Relaxed structures: LiMgPtSb

In LiMgPtSb, every Sb atom was replaced by As, Pb or Bi. Each began in the structure of LiMgPtSb, and the atoms and the lattice relaxed within its symmetry.

LiMgPtSb (F-43m), relaxed in r2SCAN (our DFT code):
{"group": "F-43m", "cell": {"a": 6.48}, "sites": [["Li", "4a", 0, 0, 0], ["Mg", "4c", 0.25, 0.25, 0.25], ["Pt", "4b", 0, 0, 0.5], ["Sb", "4d", 0.25, 0.25, 0.75]]}

LiMgPtSb (F-43m), relaxed in LAK (VASP):
{"group": "F-43m", "cell": {"a": 6.517}, "sites": [["Li", "4a", 0, 0, 0], ["Mg", "4c", 0.25, 0.25, 0.25], ["Pt", "4b", 0, 0, 0.5], ["Sb", "4d", 0.25, 0.25, 0.75]]}

LiMgPtSb (F-43m), relaxed in rMS-RPBEl (VASP):
{"group": "F-43m", "cell": {"a": 6.498}, "sites": [["Li", "4a", 0, 0, 0], ["Mg", "4c", 0.25, 0.25, 0.25], ["Pt", "4b", 0, 0, 0.5], ["Sb", "4d", 0.25, 0.25, 0.75]]}

LiMgPtSb (F-43m), relaxed in HSE06 (our DFT code):
{"group": "F-43m", "cell": {"a": 6.467}, "sites": [["Li", "4a", 0, 0, 0], ["Mg", "4c", 0.25, 0.25, 0.25], ["Pt", "4b", 0, 0, 0.5], ["Sb", "4d", 0.25, 0.25, 0.75]]}

LiMgPtSb (F-43m), relaxed in BLYP (SIESTA):
{"group": "F-43m", "cell": {"a": 6.672}, "sites": [["Li", "4a", 0, 0, 0], ["Mg", "4c", 0.25, 0.25, 0.25], ["Pt", "4b", 0, 0, 0.5], ["Sb", "4d", 0.25, 0.25, 0.75]]}

LiMgPtAs (F-43m), unstable to distortion according to a learned potential, relaxed in r2SCAN (our DFT code):
{"group": "F-43m", "cell": {"a": 6.25}, "sites": [["As", "4d", 0.25, 0.25, 0.75], ["Li", "4a", 0, 0, 0], ["Mg", "4c", 0.25, 0.25, 0.25], ["Pt", "4b", 0, 0, 0.5]]}

LiMgPtAs (F-43m), unstable to distortion according to a learned potential, relaxed in LAK (VASP):
{"group": "F-43m", "cell": {"a": 6.274}, "sites": [["As", "4d", 0.25, 0.25, 0.75], ["Li", "4a", 0, 0, 0], ["Mg", "4c", 0.25, 0.25, 0.25], ["Pt", "4b", 0, 0, 0.5]]}

LiMgPtAs (F-43m), unstable to distortion according to a learned potential, relaxed in rMS-RPBEl (VASP):
{"group": "F-43m", "cell": {"a": 6.268}, "sites": [["As", "4d", 0.25, 0.25, 0.75], ["Li", "4a", 0, 0, 0], ["Mg", "4c", 0.25, 0.25, 0.25], ["Pt", "4b", 0, 0, 0.5]]}

LiMgPtAs (F-43m), unstable to distortion according to a learned potential, relaxed in HSE06 (our DFT code):
{"group": "F-43m", "cell": {"a": 6.234}, "sites": [["As", "4d", 0.25, 0.25, 0.75], ["Li", "4a", 0, 0, 0], ["Mg", "4c", 0.25, 0.25, 0.25], ["Pt", "4b", 0, 0, 0.5]]}

LiMgPtPb (F-43m), relaxed in LAK (VASP):
{"group": "F-43m", "cell": {"a": 6.676}, "sites": [["Li", "4a", 0, 0, 0], ["Mg", "4c", 0.25, 0.25, 0.25], ["Pb", "4d", 0.25, 0.25, 0.75], ["Pt", "4b", 0, 0, 0.5]]}

LiMgPtPb (F-43m), relaxed in rMS-RPBEl (VASP):
{"group": "F-43m", "cell": {"a": 6.608}, "sites": [["Li", "4a", 0, 0, 0], ["Mg", "4c", 0.25, 0.25, 0.25], ["Pb", "4d", 0.25, 0.25, 0.75], ["Pt", "4b", 0, 0, 0.5]]}

LiMgPtPb (F-43m), relaxed in HSE06 (our DFT code):
{"group": "F-43m", "cell": {"a": 6.579}, "sites": [["Li", "4a", 0, 0, 0], ["Mg", "4c", 0.25, 0.25, 0.25], ["Pb", "4d", 0.25, 0.25, 0.75], ["Pt", "4b", 0, 0, 0.5]]}

LiMgPtBi (F-43m), unstable to distortion according to a learned potential, relaxed in r2SCAN (our DFT code):
{"group": "F-43m", "cell": {"a": 6.647}, "sites": [["Bi", "4d", 0.25, 0.25, 0.75], ["Li", "4a", 0, 0, 0], ["Mg", "4c", 0.25, 0.25, 0.25], ["Pt", "4b", 0, 0, 0.5]]}

LiMgPtBi (F-43m), unstable to distortion according to a learned potential, relaxed in LAK (VASP):
{"group": "F-43m", "cell": {"a": 6.732}, "sites": [["Bi", "4d", 0.25, 0.25, 0.75], ["Li", "4a", 0, 0, 0], ["Mg", "4c", 0.25, 0.25, 0.25], ["Pt", "4b", 0, 0, 0.5]]}

LiMgPtBi (F-43m), unstable to distortion according to a learned potential, relaxed in rMS-RPBEl (VASP):
{"group": "F-43m", "cell": {"a": 6.662}, "sites": [["Bi", "4d", 0.25, 0.25, 0.75], ["Li", "4a", 0, 0, 0], ["Mg", "4c", 0.25, 0.25, 0.25], ["Pt", "4b", 0, 0, 0.5]]}

LiMgPtBi (F-43m), unstable to distortion according to a learned potential, relaxed in HSE06 (our DFT code):
{"group": "F-43m", "cell": {"a": 6.63}, "sites": [["Bi", "4d", 0.25, 0.25, 0.75], ["Li", "4a", 0, 0, 0], ["Mg", "4c", 0.25, 0.25, 0.25], ["Pt", "4b", 0, 0, 0.5]]}

LiMgPtBi (F-43m), unstable to distortion according to a learned potential, relaxed in BLYP (SIESTA):
{"group": "F-43m", "cell": {"a": 6.844}, "sites": [["Bi", "4d", 0.25, 0.25, 0.75], ["Li", "4a", 0, 0, 0], ["Mg", "4c", 0.25, 0.25, 0.25], ["Pt", "4b", 0, 0, 0.5]]}

LiMgPtBi (F-43m), held on the lattice of LiMgPtSb, relaxed in r2SCAN (our DFT code):
{"group": "F-43m", "cell": {"a": 6.48}, "sites": [["Bi", "4d", 0.25, 0.25, 0.75], ["Li", "4a", 0, 0, 0], ["Mg", "4c", 0.25, 0.25, 0.25], ["Pt", "4b", 0, 0, 0.5]]}

LiMgPtBi (F-43m), held on the lattice of LiMgPtSb, relaxed in PBEsol (our DFT code):
{"group": "F-43m", "cell": {"a": 6.459}, "sites": [["Bi", "4d", 0.25, 0.25, 0.75], ["Li", "4a", 0, 0, 0], ["Mg", "4c", 0.25, 0.25, 0.25], ["Pt", "4b", 0, 0, 0.5]]}

LiMgPtBi (F-43m), held on the lattice of LiMgPtSb, relaxed in LAK (VASP):
{"group": "F-43m", "cell": {"a": 6.517}, "sites": [["Bi", "4d", 0.25, 0.25, 0.75], ["Li", "4a", 0, 0, 0], ["Mg", "4c", 0.25, 0.25, 0.25], ["Pt", "4b", 0, 0, 0.5]]}

LiMgPtBi (F-43m), held on the lattice of LiMgPtSb, relaxed in rMS-RPBEl (VASP):
{"group": "F-43m", "cell": {"a": 6.498}, "sites": [["Bi", "4d", 0.25, 0.25, 0.75], ["Li", "4a", 0, 0, 0], ["Mg", "4c", 0.25, 0.25, 0.25], ["Pt", "4b", 0, 0, 0.5]]}

LiMgPtBi (F-43m), held on the lattice of LiMgPtSb, relaxed in HSE06 (our DFT code):
{"group": "F-43m", "cell": {"a": 6.467}, "sites": [["Bi", "4d", 0.25, 0.25, 0.75], ["Li", "4a", 0, 0, 0], ["Mg", "4c", 0.25, 0.25, 0.25], ["Pt", "4b", 0, 0, 0.5]]}
